MnCrB4 (P6/mmm)

MnCrB4 was modelled from CrB2 (P6/mmm) by making a 2 + 2 superlattice of Cr and Mn (0001) planes.

Method
PBEsol: plane-wave DFT (VASP), gave the structure
HSE06: hybrid DFT (our DFT code), at the PBEsol geometry

Computing times, on virtual CPUs of a shared AMD EPYC server
Method | k-points | One run
PBEsol (VASP) | 11×11×3 | not given
r2SCAN (our DFT code) | 11×11×3 | 59 s on 1 CPU
HSE06 (our DFT code) | 10×10×3 | 46 s on 6 CPUs
HISS (our DFT code) | 10×10×3 | 48 s on 6 CPUs
RPA@PBEsol (VASP) | n/a | not given
PBEsol+DMFT (w2dynamics) | 20×20×4 | not given
One run is the wall time to compute the 12-atom cell from scratch, at fixed geometry with those k-points, plus any analysis of its bands, orbitals and charges, which differs between methods. The RPA's time for a cell covers about twenty starts of its program, on the primitive cell and several k-meshes, which count as one run. DMFT's k-points and times are for primitive cells, which can have fewer atoms, and one run covers its bands and all the iterations of its loop.

The formation energy's elemental references include antiferromagnetic fcc Mn. The anisotropy is the energy with the spins across an axis, as a mean over such directions, less that with them along it. Here that axis is the crystal's main axis of symmetry. It is the spin-orbit part alone, with no dipolar or shape energy, for a perfectly ordered crystal at 0 K, from the magnetic force theorem on a finer k-mesh than the one listed (in the first method, 25×25×6). In tests on 17 metals, PBEsol gave the measured sign for 16, but came within a factor of two for only 10. HSE06 tends to make a metal's bands too wide and its moments too large, so a GGA is often nearer to measurement. The spins were started parallel, and another order may lie lower.

Structure
The crystal is hexagonal (P6/mmm). Its primitive cell in extended XYZ format, in Å:
12
Lattice="2.9596 0 0 -1.4798 2.5631 0 0 0 11.6643" pbc="T T T"
B 0 1.709 1.458
B 0 1.709 4.345
B 0 1.709 7.29
B 0 1.709 10.235
B 1.48 0.854 1.458
B 1.48 0.854 4.345
B 1.48 0.854 7.29
B 1.48 0.854 10.235
Mn 0 0 0.017
Mn 0 0 2.899
Cr 0 0 5.801
Cr 0 0 8.779

Properties
Property | Method and value
Formation energy (eV/atom) | PBEsol gives −0.353
Spin moment per atom (μB) | PBEsol gives 0.40, HSE06 gives 0.82
Volume per atom (Å³) | PBEsol gives 7.37
Magnetocrystalline anisotropy (positive for an easy axis), in meV/atom | PBEsol gives −0.017

It has no band gap in PBEsol, and the states at the Fermi level are mainly Cr d and Mn d. It has none in HSE06 or HISS either. Dynamical mean-field theory (PBEsol+DMFT in w2dynamics; U = 4.5 eV and J = 0.7 eV on Cr d; U = 6 eV and J = 0.76 eV on Mn d) describes the paramagnet at 600 K. Such results depend on U and J. The paramagnet is a bad metal, in which d electrons of Mn scatter too strongly to form quasiparticles, so it has no mass enhancement. It has unscreened d moments of up to 1.5 μB.

Stability
At 0 K, LDA in our DFT code finds no imaginary vibration at the zone centre, though the machine-learned potential SevenNet-0 finds it unstable, with imaginary vibration at the zone centre (down to 134i cm⁻¹). The RPA's numerical error is about 5 meV per atom in a crystal with a clear gap and 15 in one without (40 in a magnetic metal), or at times three times that, so it doesn't resolve smaller differences. Its formation energies count from magnetic elements whose own energies can be 0.1 to 0.2 eV per atom off. In RPA@PBEsol (VASP), at the PBEsol geometry and so with some strain energy, this crystal's formation energy from the elements is −0.279 eV/atom.